Relaxed structures: Ca3Mg2In2

Films of Ca3Mg2In2 were cut with (001), (010) or (100) faces. Each has the bulk's composition, and bare surfaces. Indices refer to the conventional cell of the ordered crystal (Immm). The in-plane lattice was held at the bulk's, and all atoms relaxed.

Ca3Mg2In2 (Immm), relaxed in PBEsol (our DFT code):
{"group": "Immm", "cell": {"a": 3.717, "b": 5.017, "c": 21.071}, "sites": [["Ca", "2a", 0, 0, 0], ["Ca", "4j", 0, 0.5, 0.1993], ["In", "4j", 0, 0.5, 0.3579], ["Mg", "4i", 0, 0, 0.4309]]}

Ca3Mg2In2 (Immm), relaxed in BLYP (SIESTA):
{"group": "Immm", "cell": {"a": 3.896, "b": 5.098, "c": 21.444}, "sites": [["Ca", "2a", 0, 0, 0], ["Ca", "4j", 0, 0.5, 0.198], ["In", "4j", 0, 0.5, 0.3564], ["Mg", "4i", 0, 0, 0.4316]]}

The (001) surface of Ca3Mg2In2 (Immm), 10.5 Å film, relaxed in r2SCAN (our DFT code):
7
Lattice="5.0401 0 0 0 3.8043 0 0 0 21.3976" pbc="T T F"
Ca 0 1.902 6.551
In 2.52 0 7.671
Mg 0 0 9.23
Ca 2.52 1.902 10.699
Mg 0 0 12.168
In 2.52 0 13.726
Ca 0 1.902 14.847

The (001) surface of Ca3Mg2In2 (Immm), 10.5 Å film, relaxed in PBEsol (our DFT code):
7
Lattice="5.0167 0 0 0 3.7172 0 0 0 21.3976" pbc="T T F"
Ca 0 1.859 6.538
In 2.508 0 7.683
Mg 0 0 9.232
Ca 2.508 1.859 10.699
Mg 0 0 12.165
In 2.508 0 13.715
Ca 0 1.859 14.86

The (001) surface of Ca3Mg2In2 (Immm), 10.5 Å film, relaxed in BLYP (SIESTA):
7
Lattice="5.0984 0 0 0 3.896 0 0 0 21.3976" pbc="T T F"
Ca 0 1.948 6.556
In 2.549 0 7.534
Mg 0 0 9.232
Ca 2.549 1.948 10.699
Mg 0 0 12.166
In 2.549 0 13.863
Ca 0 1.948 14.841

The (010) surface of Ca3Mg2In2 (Immm), 10.0 Å film, relaxed in r2SCAN (our DFT code):
28
Lattice="21.1916 0 0 0 3.8043 0 0 0 20.5255" pbc="T T F"
Mg 1.505 1.902 6.154
Mg 19.687 1.902 6.154
Ca 4.465 0 6.475
Ca 16.726 0 6.475
Ca 10.596 1.902 6.629
In 7.77 0 6.71
In 13.421 0 6.71
Ca 0 0 8.66
In 3.047 1.902 8.788
In 18.145 1.902 8.788
Ca 6.431 1.902 9.071
Ca 14.761 1.902 9.071
Mg 9.171 0 9.274
Mg 12.02 0 9.274
Mg 1.424 1.902 11.251
Mg 19.767 1.902 11.251
Ca 4.165 0 11.454
Ca 17.027 0 11.454
In 7.549 0 11.737
In 13.643 0 11.737
Ca 10.596 1.902 11.866
In 2.826 1.902 13.816
In 18.366 1.902 13.816
Ca 0 0 13.897
Ca 6.13 1.902 14.051
Ca 15.061 1.902 14.051
Mg 9.091 0 14.372
Mg 12.1 0 14.372

The (010) surface of Ca3Mg2In2 (Immm), 10.0 Å film, relaxed in PBEsol (our DFT code):
28
Lattice="21.071 0 0 0 3.7172 0 0 0 20.5255" pbc="T T F"
Mg 1.502 1.859 6.165
Mg 19.569 1.859 6.165
Ca 4.45 0 6.482
Ca 16.621 0 6.482
Ca 10.536 1.859 6.636
In 7.727 0 6.717
In 13.344 0 6.717
Ca 0 0 8.662
In 3.035 1.859 8.795
In 18.036 1.859 8.795
Ca 6.371 1.859 9.066
Ca 14.7 1.859 9.066
Mg 9.118 0 9.281
Mg 11.953 0 9.281
Mg 1.418 1.859 11.245
Mg 19.653 1.859 11.245
Ca 4.164 0 11.46
Ca 16.907 0 11.46
In 7.5 0 11.73
In 13.571 0 11.73
Ca 10.536 1.859 11.864
In 2.808 1.859 13.808
In 18.263 1.859 13.808
Ca 0 0 13.889
Ca 6.086 1.859 14.044
Ca 14.985 1.859 14.044
Mg 9.033 0 14.36
Mg 12.038 0 14.36

The (010) surface of Ca3Mg2In2 (Immm), 10.0 Å film, relaxed in BLYP (SIESTA):
28
Lattice="21.4429 0 0 0 3.896 0 0 0 20.5255" pbc="T T F"
Mg 1.529 1.948 6.08
Mg 19.914 1.948 6.08
Ca 4.501 0 6.483
Ca 16.942 0 6.483
In 7.866 0 6.625
In 13.577 0 6.625
Ca 10.721 1.948 6.69
Ca 0 0 8.617
In 3.136 1.948 8.781
In 18.307 1.948 8.781
Ca 6.518 1.948 9.02
Ca 14.925 1.948 9.02
Mg 9.285 0 9.294
Mg 12.158 0 9.294
Mg 1.437 1.948 11.231
Mg 20.006 1.948 11.231
Ca 4.204 0 11.506
Ca 17.239 0 11.506
In 7.585 0 11.745
In 13.858 0 11.745
Ca 10.721 1.948 11.908
Ca 0 0 13.835
In 2.856 1.948 13.9
In 18.587 1.948 13.9
Ca 6.221 1.948 14.042
Ca 15.222 1.948 14.042
Mg 9.192 0 14.446
Mg 12.25 0 14.446

The (100) surface of Ca3Mg2In2 (Immm), 9.3 Å film, relaxed in r2SCAN (our DFT code):
35
Lattice="21.1916 0 0 0 5.0401 0 0 0 20.4343" pbc="T T F"
Ca 6.434 0 6.363
Ca 14.758 0 6.363
Ca 10.596 2.52 6.476
Mg 1.578 2.52 6.619
Mg 19.614 2.52 6.619
In 3.05 0 6.935
In 18.142 0 6.935
In 7.643 2.52 8.112
In 13.548 2.52 8.112
Ca 0 0 8.31
Mg 9.159 0 8.28
Mg 12.033 0 8.28
Ca 4.393 2.52 8.325
Ca 16.798 2.52 8.325
In 3.042 0 10.217
Ca 6.491 0 10.217
Ca 14.7 0 10.217
In 18.15 0 10.217
Mg 1.523 2.52 10.217
Ca 10.596 2.52 10.217
Mg 19.668 2.52 10.217
Ca 0 0 12.124
Ca 4.393 2.52 12.109
Ca 16.798 2.52 12.109
Mg 9.159 0 12.154
Mg 12.033 0 12.154
In 7.643 2.52 12.323
In 13.548 2.52 12.323
In 3.05 0 13.499
In 18.142 0 13.499
Mg 1.578 2.52 13.815
Mg 19.614 2.52 13.815
Ca 10.596 2.52 13.958
Ca 6.434 0 14.071
Ca 14.758 0 14.071

The (100) surface of Ca3Mg2In2 (Immm), 9.3 Å film, relaxed in PBEsol (our DFT code):
35
Lattice="21.071 0 0 0 5.0167 0 0 0 20.4343" pbc="T T F"
Ca 6.421 0 6.495
Ca 14.65 0 6.495
Ca 10.536 2.508 6.617
Mg 1.567 2.508 6.667
Mg 19.504 2.508 6.667
In 3.057 0 6.991
In 18.014 0 6.991
Ca 0 0 8.342
In 7.582 2.508 8.344
In 13.489 2.508 8.344
Ca 4.358 2.508 8.364
Ca 16.713 2.508 8.364
Mg 9.104 0 8.451
Mg 11.967 0 8.451
In 2.986 0 10.217
Ca 6.327 0 10.217
Ca 14.744 0 10.217
In 18.085 0 10.217
Mg 1.501 2.508 10.217
Ca 10.536 2.508 10.217
Mg 19.57 2.508 10.217
Mg 9.104 0 11.984
Mg 11.967 0 11.984
Ca 0 0 12.093
Ca 4.358 2.508 12.071
In 7.582 2.508 12.09
In 13.489 2.508 12.09
Ca 16.713 2.508 12.071
In 3.057 0 13.443
In 18.014 0 13.443
Mg 1.567 2.508 13.768
Ca 10.536 2.508 13.817
Mg 19.504 2.508 13.768
Ca 6.421 0 13.939
Ca 14.65 0 13.939

The (100) surface of Ca3Mg2In2 (Immm), 9.3 Å film, relaxed in BLYP (SIESTA):
35
Lattice="21.4429 0 0 0 5.0984 0 0 0 20.4343" pbc="T T F"
Ca 6.482 0 6.337
Ca 14.961 0 6.337
Mg 1.556 2.549 6.477
Ca 10.721 2.549 6.471
Mg 19.887 2.549 6.477
In 3.103 0 6.712
In 18.34 0 6.712
In 7.695 2.549 7.99
In 13.748 2.549 7.99
Mg 9.283 0 8.233
Mg 12.16 0 8.233
Ca 0 0 8.253
Ca 4.404 2.549 8.278
Ca 17.039 2.549 8.278
In 3.114 0 10.217
Ca 6.588 0 10.217
Ca 14.855 0 10.217
In 18.329 0 10.217
Mg 1.519 2.549 10.217
Ca 10.721 2.549 10.217
Mg 19.924 2.549 10.217
Ca 0 0 12.181
Mg 9.283 0 12.202
Mg 12.16 0 12.202
Ca 4.404 2.549 12.156
Ca 17.039 2.549 12.156
In 7.695 2.549 12.444
In 13.748 2.549 12.444
In 3.103 0 13.723
In 18.34 0 13.723
Mg 1.556 2.549 13.957
Ca 10.721 2.549 13.964
Mg 19.887 2.549 13.957
Ca 6.482 0 14.097
Ca 14.961 0 14.097
